Relaxed structures: B2AsSb

The amount of S in B2AsSb was varied, by putting it in place of one As atom in cells of 28 and 16 atoms. In each cell the atoms and the lattice relaxed.

B2AsSb (R3m), relaxed in LDA (Quantum ESPRESSO):
{"group": "R3m", "cell": {"a": 3.519, "c": 17.269}, "sites": [["As", "3a", 0, 0, 0.0011], ["B", "3a", 0, 0, 0.1194], ["B", "3a", 0, 0, 0.63], ["Sb", "3a", 0, 0, 0.4995]]}

S substituting for As in B2AsSb (R3m), 14.3% S, relaxed in LDA (Quantum ESPRESSO):
{"group": "R3", "cell": {"a": 9.292, "c": 17.186}, "sites": [["As", "9b", 0.0473, 0.2392, 0.2391], ["As", "9b", 0.1434, 0.7155, 0.5733], ["B", "3a", 0, 0, 0.2013], ["B", "3a", 0, 0, 0.6849], ["B", "9b", 0.0471, 0.2382, 0.3574], ["B", "9b", 0.0484, 0.237, 0.8678], ["B", "9b", 0.1422, 0.7135, 0.6919], ["B", "9b", 0.1451, 0.7135, 0.2026], ["S", "3a", 0, 0, 0.5731], ["Sb", "3a", 0, 0, 0.0714], ["Sb", "9b", 0.0475, 0.2371, 0.7364], ["Sb", "9b", 0.1441, 0.7136, 0.0713]]}

S substituting for As in B2AsSb (R3m), 25% S, relaxed in LDA (Quantum ESPRESSO):
{"group": "R3m", "cell": {"a": 7.052, "c": 17.081}, "sites": [["As", "9b", 0.1669, 0.3338, 0.3313], ["B", "3a", 0, 0, 0.3686], ["B", "3a", 0, 0, 0.887], ["B", "9b", 0.0112, 0.5056, 0.3696], ["B", "9b", 0.1669, 0.3338, 0.2126], ["S", "3a", 0, 0, 0.0002], ["Sb", "3a", 0, 0, 0.4995], ["Sb", "9b", 0.0019, 0.5009, 0.5014]]}
